Relaxed structures: CaTaO2

In CaTaO2, every Ca atom was replaced by Mg, Sr or Ba. Each began in the structure of CaTaO2, and the atoms and the lattice relaxed within its symmetry.

CaTaO2 (C2/m), unstable to distortion according to a learned potential, relaxed in OFR2 (VASP):
{"group": "C2/m", "cell": {"a": 5.256, "b": 3.031, "c": 6.072, "beta": 106.72}, "sites": [["Ca", "2a", 0, 0, 0], ["O", "4i", 0.2486, 0.5, 0.246], ["Ta", "2d", 0, 0.5, 0.5]]}

CaTaO2 (C2/m), unstable to distortion according to a learned potential, relaxed in vdW-DF-C09 (SIESTA):
{"group": "C2/m", "cell": {"a": 5.267, "b": 3.041, "c": 6.04, "beta": 106.91}, "sites": [["Ca", "2a", 0, 0, 0], ["O", "4i", 0.2493, 0.5, 0.2477], ["Ta", "2d", 0, 0.5, 0.5]]}

MgTaO2 (started in C2/m), relaxed in PBEsol (VASP) (doubtful: it relaxed to a cell whose proportions differ from the given one's by over 8%):
{"group": "R-3m", "cell": {"a": 2.868, "c": 16.664}, "sites": [["Mg", "3a", 0, 0, 0], ["O", "6c", 0, 0, 0.2616], ["Ta", "3b", 0, 0, 0.5]]}

MgTaO2 (C2/m), relaxed in OFR2 (VASP):
{"group": "C2/m", "cell": {"a": 4.962, "b": 2.864, "c": 5.815, "beta": 106.53}, "sites": [["Mg", "2a", 0, 0, 0], ["O", "4i", 0.2379, 0.5, 0.2134], ["Ta", "2d", 0, 0.5, 0.5]]}

MgTaO2 (C2/m), relaxed in vdW-DF-C09 (SIESTA):
{"group": "C2/m", "cell": {"a": 4.98, "b": 2.878, "c": 5.831, "beta": 106.55}, "sites": [["Mg", "2a", 0, 0, 0], ["O", "4i", 0.2385, 0.5, 0.2156], ["Ta", "2d", 0, 0.5, 0.5]]}

SrTaO2 (C2/m), unstable to distortion according to a learned potential, relaxed in r2SCAN (VASP):
{"group": "C2/m", "cell": {"a": 5.829, "b": 3.366, "c": 5.784, "beta": 109.64}, "sites": [["O", "4i", 0.2323, 0, 0.6968], ["Sr", "2a", 0, 0, 0], ["Ta", "2d", 0, 0.5, 0.5]]}

SrTaO2 (started in C2/m), unstable to distortion according to a learned potential, relaxed in PBEsol (VASP) (doubtful: it relaxed to a cell whose proportions differ from the given one's by over 8%):
{"group": "R-3m", "cell": {"a": 3.306, "c": 16.422}, "sites": [["O", "6c", 0, 0, 0.234], ["Sr", "3a", 0, 0, 0], ["Ta", "3b", 0, 0, 0.5]]}

SrTaO2 (C2/m), unstable to distortion according to a learned potential, relaxed in OFR2 (VASP):
{"group": "C2/m", "cell": {"a": 5.781, "b": 3.34, "c": 5.768, "beta": 109.55}, "sites": [["O", "4i", 0.2332, 0, 0.6997], ["Sr", "2a", 0, 0, 0], ["Ta", "2d", 0, 0.5, 0.5]]}

SrTaO2 (C2/m), unstable to distortion according to a learned potential, relaxed in vdW-DF-C09 (SIESTA):
{"group": "C2/m", "cell": {"a": 5.739, "b": 3.316, "c": 5.812, "beta": 109.23}, "sites": [["O", "4i", 0.2343, 0, 0.703], ["Sr", "2a", 0, 0, 0], ["Ta", "2d", 0, 0.5, 0.5]]}

BaTaO2 (started in C2/m), unstable to distortion according to a learned potential, relaxed in PBEsol (VASP) (doubtful: it relaxed to a cell whose proportions differ from the given one's by over 8%):
{"group": "R-3m", "cell": {"a": 3.348, "c": 17.41}, "sites": [["Ba", "3a", 0, 0, 0], ["O", "6c", 0, 0, 0.2251], ["Ta", "3b", 0, 0, 0.5]]}

BaTaO2 (C2/m), unstable to distortion according to a learned potential, relaxed in OFR2 (VASP):
{"group": "C2/m", "cell": {"a": 5.856, "b": 3.381, "c": 6.097, "beta": 108.66}, "sites": [["Ba", "2a", 0, 0, 0], ["O", "4i", 0.2238, 0, 0.6715], ["Ta", "2d", 0, 0.5, 0.5]]}

BaTaO2 (C2/m), unstable to distortion according to a learned potential, relaxed in vdW-DF-C09 (SIESTA):
{"group": "C2/m", "cell": {"a": 5.849, "b": 3.378, "c": 6.139, "beta": 108.5}, "sites": [["Ba", "2a", 0, 0, 0], ["O", "4i", 0.2242, 0, 0.673], ["Ta", "2d", 0, 0.5, 0.5]]}

SrTaO2 (C2/m), held on the lattice of CaTaO2, relaxed in r2SCAN (VASP):
{"group": "C2/m", "cell": {"a": 5.251, "b": 3.049, "c": 6.147, "beta": 106.75}, "sites": [["O", "4i", 0.2418, 0, 0.7266], ["Sr", "2a", 0, 0, 0], ["Ta", "2d", 0, 0.5, 0.5]]}

SrTaO2 (C2/m), held on the lattice of CaTaO2, relaxed in PBEsol (VASP) (doubtful: it relaxed to a cell whose proportions differ from the given one's by over 8%):
{"group": "C2/m", "cell": {"a": 5.244, "b": 3.047, "c": 6.024, "beta": 107.15}, "sites": [["O", "4i", 0.2404, 0, 0.7219], ["Sr", "2a", 0, 0, 0], ["Ta", "2d", 0, 0.5, 0.5]]}

SrTaO2 (C2/m), held on the lattice of CaTaO2, relaxed in OFR2 (VASP):
{"group": "C2/m", "cell": {"a": 5.244, "b": 3.038, "c": 6.076, "beta": 106.86}, "sites": [["O", "4i", 0.2416, 0, 0.7254], ["Sr", "2a", 0, 0, 0], ["Ta", "2d", 0, 0.5, 0.5]]}

SrTaO2 (C2/m), held on the lattice of CaTaO2, relaxed in vdW-DF-C09 (SIESTA):
{"group": "C2/m", "cell": {"a": 5.26, "b": 3.045, "c": 6.043, "beta": 106.99}, "sites": [["O", "4i", 0.2408, 0, 0.7228], ["Sr", "2a", 0, 0, 0], ["Ta", "2d", 0, 0.5, 0.5]]}
